Relaxed structures: Na2Ti2Sb2O

One point defect at a time was put into Na2Ti2Sb2O: Na vacancy; Na-on-Ti antisite. The perfect cell has 35 atoms. Its lattice was held, and the atoms relaxed.

A neutral Na-on-Ti antisite in Na2Ti2Sb2O (I4/mmm), 35-atom cell, relaxed in PBEsol (VASP):
{"group": "C2/m", "cell": {"a": 12.93, "b": 16.73, "c": 9.143, "beta": 135.0}, "sites": [["Na", "2a", 0, 0, 0], ["Na", "4h", 0, 0.1872, 0.5], ["Na", "8j", 0.0984, 0.3138, 0.2979], ["Na", "8j", 0.1962, 0.1797, 0.0976], ["O", "2c", 0, 0, 0.5], ["O", "4i", 0.104, 0.5, 0.3037], ["O", "4i", 0.2104, 0, 0.1032], ["Sb", "4h", 0, 0.38, 0.5], ["Sb", "8j", 0.1043, 0.123, 0.3131], ["Sb", "8j", 0.199, 0.3794, 0.1007], ["Ti", "2b", 0, 0.5, 0], ["Ti", "4i", 0.0975, 0.5, 0.808], ["Ti", "4i", 0.1081, 0, 0.8071], ["Ti", "4i", 0.1926, 0, 0.5799], ["Ti", "4i", 0.1941, 0.5, 0.6045]]}
